Relaxed structures: PtGe2

In PtGe2, every Ge atom was replaced by Al, Ti or Cu. Each began in the structure of PtGe2, and the atoms and the lattice relaxed within its symmetry.

PtCu2 (Pnnm), held on the lattice of PtGe2, relaxed in PBEsol (VASP):
{"group": "Pnnm", "cell": {"a": 5.769, "b": 6.22, "c": 2.912}, "sites": [["Cu", "4g", 0.1688, 0.6304, 0], ["Pt", "2a", 0, 0, 0]]}
